Tetragonal LiCuC2 from first principles

This crystal was derived from NaCuC2 (P4/mmm) by replacing Na by Li.

Structure relaxed by r2SCAN in our DFT code. Also run on that structure: RPA@r2SCAN (VASP). Relaxed separately: PBEsol (GPAW) and the machine-learned potential SevenNet-l3i5.

Computing times, on virtual CPUs of a shared AMD EPYC server
Method | k-points | One run
r2SCAN (our DFT code) | 9×9×7 | 18 s on 1 CPU
r2SCAN (GPAW) | 9×9×7 | not given
PBEsol (GPAW) | 9×9×7 | not given
r2SCAN+SOC (our DFT code) | 9×9×7 | 26 s on 1 CPU
HSE06 (our DFT code) | 9×9×7 | 32 s on 2 CPUs
RPA@r2SCAN (VASP) | n/a | not given
SevenNet-l3i5 | n/a | under 1 s on 1 CPU
One run is the wall time to compute the 4-atom cell from scratch, at fixed geometry with those k-points, plus any analysis of its bands, orbitals and charges, which differs between methods. The RPA's time for a cell covers about twenty starts of its program, on the primitive cell and several k-meshes, which count as one run.

The formation energy's elemental references include diamond-cubic C. The RPA's numerical error is about 5 meV per atom in a crystal with a clear gap and 15 in one without, or at times three times that, so it doesn't resolve smaller differences. The density of states is a broadened average over interpolated bands, and can be 20% or more from the value at the Fermi level itself.

The crystal is tetragonal, P4/mmm (No. 123), with a = 3.335 Å, c = 4.920 Å. Its sites are C 2h (1/2, 1/2, 0.126); Li 1a (0, 0, 0); Cu 1d (1/2, 1/2, 1/2).

Formation energy (eV/atom): r2SCAN gives 0.223, PBEsol gives 0.402, RPA@r2SCAN gives 0.242, SevenNet-l3i5 gives 0.208
Volume per atom (Å³): r2SCAN gives 13.68, PBEsol gives 13.50, SevenNet-l3i5 gives 13.55
Bulk modulus (GPa): PBEsol gives 56, SevenNet-l3i5 gives 57
Density of states at E_F (states/eV per atom): r2SCAN gives 0.03, PBEsol gives 0.06
Shear modulus (GPa): PBEsol gives 27, SevenNet-l3i5 gives 25
Highest phonon at Γ (cm⁻¹): r2SCAN gives 2016, PBEsol gives 1984, SevenNet-l3i5 gives 1913

It has no band gap in r2SCAN.

At 0 K, r2SCAN finds no imaginary vibration at the zone centre, though SevenNet-l3i5 finds it unstable, with imaginary vibration in a supercell of 32 atoms (down to 29i cm⁻¹). In r2SCAN it is unstable against its elements.